Relaxed structures: Sn2GeSeTe2

Films of Sn2GeSeTe2 with (11-20) faces were cut to different thicknesses. Each has the bulk's composition, and bare surfaces. The in-plane lattice was held at the bulk's, and all atoms relaxed.

The (11-20) surface of Sn2GeSeTe2 (P3m1), 6.5 Å film, relaxed in PBE (GPAW):
18
Lattice="10.9733 0 0 0 7.5006 0 0 0 17.3305" pbc="T T F"
Te 10.832 3.842 6.47
Sn 2.247 1.046 6.57
Te 6.982 1.403 6.554
Sn 9.297 6.141 6.588
Se 3.653 6.398 6.748
Ge 5.504 3.478 6.85
Ge 5.304 0.007 8.665
Te 0.099 0.138 8.665
Se 3.692 2.492 8.665
Sn 9.046 2.589 8.665
Sn 1.908 5.034 8.665
Te 7.171 5.127 8.665
Ge 5.504 3.478 10.481
Se 3.653 6.398 10.582
Sn 9.297 6.141 10.743
Sn 2.247 1.046 10.76
Te 6.982 1.403 10.777
Te 10.832 3.842 10.86

The (11-20) surface of Sn2GeSeTe2 (P3m1), 8.7 Å film, relaxed in PBE (GPAW):
24
Lattice="10.9733 0 0 0 7.5006 0 0 0 19.4957" pbc="T T F"
Te 0.013 3.831 6.35
Te 7.001 1.329 6.449
Sn 9.168 6.164 6.597
Sn 2.147 1.132 6.654
Se 3.725 6.362 6.678
Ge 5.429 3.596 6.841
Sn 9.128 2.503 8.307
Ge 5.435 7.441 8.327
Sn 2.007 4.926 8.385
Te 10.965 0.057 8.549
Se 3.701 2.56 8.509
Te 7.12 5.102 8.57
Te 7.12 1.352 10.925
Te 10.965 3.807 10.946
Se 3.701 6.311 10.987
Sn 2.007 1.176 11.111
Ge 5.435 3.691 11.168
Sn 9.128 6.253 11.189
Ge 5.429 7.347 12.655
Se 3.725 2.612 12.818
Sn 2.147 4.882 12.842
Sn 9.168 2.414 12.898
Te 7.001 5.08 13.047
Te 0.013 0.08 13.146
